Trigonal BaSrRhPb from first principles

BaSrRhPb was modelled from BaSrRhGe (R3m) by replacing Ge by Pb.

r2SCAN: meta-GGA DFT (VASP), gave the structure
PBEsol: plane-wave DFT (GPAW), relaxed for itself
PET-OMat-S: machine-learned potential, relaxed for itself

Computing times, on virtual CPUs of a shared AMD EPYC server
Method | k-points | One run
r2SCAN (VASP) | 9×9×9 | not given
r2SCAN (GPAW) | 9×9×9 | 15 min on 8 CPUs
PBEsol (GPAW) | 9×9×9 | 3.6 min on 8 CPUs
LAK (VASP) | 9×9×9 | not given
r2SCAN-L (VASP) | 9×9×9 | not given
PET-OMat-S | n/a | under 1 s on 1 CPU
PBEsol+DMFT (w2dynamics) | 8×8×8 | not given
One run is the wall time to compute the 4-atom cell from scratch, at fixed geometry with those k-points, plus any analysis of its bands, orbitals and charges, which differs between methods. DMFT's k-points and times are for primitive cells, which can have fewer atoms, and one run covers its bands and all the iterations of its loop.

The Fermi velocity is from interpolated bands, which at times puts it 10 to 20% too low. The density of states is a broadened average over interpolated bands, and can be 20% or more from the value at the Fermi level itself.

data_BaSrRhPb
_symmetry_space_group_name_H-M 'R3m'
_symmetry_Int_Tables_number 160
_cell_length_a 4.716
_cell_length_b 4.716
_cell_length_c 25.495
_cell_angle_alpha 90
_cell_angle_beta 90
_cell_angle_gamma 120
loop_
_atom_site_label
_atom_site_fract_x
_atom_site_fract_y
_atom_site_fract_z
Pb1 0 0 0.2453
Sr1 0 0 0.8354
Rh1 0 0 0.5827
Ba1 0 0 0.9983

Property | r2SCAN | PBEsol | PET-OMat-S
Formation energy (eV/atom) | −0.387 | −0.295 | −0.293
Volume per atom (Å³) | 40.93 | 38.66 | 41.09
Bulk modulus (GPa) | n/a | n/a | 23
Density of states at E_F (states/eV per atom) | 1.01 | 1.04 | n/a
Mean Fermi velocity (10⁵ m/s) | 3.2 | 3.0 | n/a

It has no band gap in r2SCAN. With 13×13×13 k-points in place of 9×9×9, r2SCAN gives a mean Fermi velocity of 2.9 × 10⁵ m/s. Dynamical mean-field theory (PBEsol+DMFT in w2dynamics; U = 4.5 eV and J = 0.67 eV on Rh d) describes the paramagnet at 600 K. Such results depend on U and J. The paramagnet is a Fermi liquid. It has a mass enhancement of 1.1 and no large unscreened d moment.

At 0 K, PET-OMat-S finds no imaginary vibration in a supercell of 32 atoms.